AuPd7 (Fm-3m)

This crystal was derived from PtPd7 (Fm-3m) by replacing Pt by Au.

How was it computed?
Structure relaxed by r2SCAN in our DFT code. Also run on that structure: the hybrid HSE06 (our DFT code). Relaxed separately: PBEsol (our DFT code).

Computing times, on virtual CPUs of a shared Intel Xeon server
Method | k-points | One run
r2SCAN (our DFT code) | 9×9×9 | 73 s on 1 CPU
PBEsol (our DFT code) | 9×9×9 | 53 s on 1 CPU
TM (VASP) | 9×9×9 | not given
r2SCAN+rVV10 (VASP) | 9×9×9 | not given
HSE06 (our DFT code) | 7×7×7 | 62 s on 8 CPUs
One run is the wall time to compute the 8-atom cell from scratch, at fixed geometry with those k-points, plus any analysis of its bands, orbitals and charges, which differs between methods.

The resistivity is only the part that phonons cause in a perfect, ordered crystal, by the Boltzmann equation with harmonic phonons and no thermal expansion. In tests, half of 74 compounds measured 1.1 to 2 times r2SCAN's value, or 1.2 to 2.1 times PBEsol's, in part from their defects. A quarter measured more, carbides often several times as much, and a few about a third less than was computed. Spin-orbit coupling is left out, and can matter with Au: in tests with Ta, W, Re, Ir and Pt, leaving it out put the resistivity 4 to 36% low. HSE06 tends to make a metal's bands too wide and its moments too large, so a GGA is often nearer to measurement. The density of states is a broadened average over interpolated bands, and can be 20% or more from the value at the Fermi level itself. A review of the runs doubts the density of states from HSE06 (our DFT code), as the k-mesh, or the interpolation on it, may be too coarse.

Where are the atoms?
Cubic, Fm-3m (No. 225), with a = 7.870 Å
Pd 4a (0, 0, 0), 24d (0, 1/4, 1/4)
Au 4b (0, 0, 1/2)

What does the calculation predict?
Property | r2SCAN | HSE06 | PBEsol
Formation energy (eV/atom) | −0.025 | n/a | −0.017
Volume per atom (Å³) | 15.24 | n/a | 14.85
Resistivity from phonons at 300 K (mean over directions), in μΩ cm | 11.5 | n/a | 9.3
Bulk modulus (GPa) | n/a | n/a | 201
Density of states at E_F (states/eV per atom) | 1.66 | 1.49 | 1.72

It has no band gap in r2SCAN, and the states at the Fermi level are mainly Pd d. It has none in HSE06 either. With 11×11×11 k-points in place of 9×9×9, r2SCAN gives a density of states at E_F of 1.82 states/eV per atom. The machine-learned potential MACE-MPA-0 disagrees on the bulk modulus, giving 144 GPa.

What is known of its stability?
At 0 K, r2SCAN finds no imaginary vibration in a supercell of 64 atoms.